Computed properties of NaGdTi2O6 (I-42m)

This crystal was built from NaLaTi2O6 (I-42m; itself made from SrTiO3 by substitution) by replacing La by Gd.

How was it computed?
The geometry is from PBEsol (VASP, 520 eV cutoff) under symmetry constraints. Single-point runs followed with the hybrid HSE06 (VASP). Values from the machine-learned potential SevenNet-0 follow a separate relaxation.

Computing times, on virtual CPUs of a shared server
Method | k-points | One run
PBEsol (VASP) | 6×6×6 | 4.2 min on 2 CPUs
HSE06 (VASP) | 3×3×3 | 9.1 min on 8 CPUs
SevenNet-0 | n/a | under 1 s on 1 CPU
One run is the wall time to compute the 10-atom cell from scratch, at fixed geometry with those k-points, plus any analysis of its bands, orbitals and charges, which differs between methods.

A machine-learned potential finds that this structure, once disturbed, distorts and gains at least 15 meV per atom. PBEsol: Without U the 4f levels lie too near the Fermi level. HSE06: An open 4f shell can settle in one of several states. The spins were started parallel, and another order may lie lower.

Where are the atoms?
The crystal is tetragonal (I-42m). Its primitive cell in POSCAR format:
NaGdTi2O6
1.0
-2.6609 2.6609 3.8951
2.6609 -2.6609 3.8951
2.6609 2.6609 -3.8951
O Na Ti Gd
6 1 2 1
Direct
0.575 0.575 0.6243
0.0493 0.425 0
0.425 0.0493 0
0.9507 0.9507 0.3757
0.5 0 0.5
0 0.5 0.5
0.5 0.5 0
0.75 0.25 0.5
0.25 0.75 0.5
0 0 0

Gd has 8 O at 2.33 to 2.66 Å.

What does the calculation predict?
Band gap (eV): PBEsol gives 2.09, HSE06 gives 3.72
Formation energy (eV/atom): PBEsol gives −3.111, SevenNet-0 gives −3.028
Spin moment per atom (μB): PBEsol gives 0.70, HSE06 gives 0.70
Volume per atom (Å³): PBEsol gives 11.03, SevenNet-0 gives 11.40
Harmonic-mean hole mass (m_e): PBEsol gives 1.00

In PBEsol the valence edge is mainly O p; the conduction edge is mainly Ti d.

What is known of its stability?
At 0 K, SevenNet-0 finds it unstable, with imaginary vibration at the zone centre (down to 133i cm⁻¹).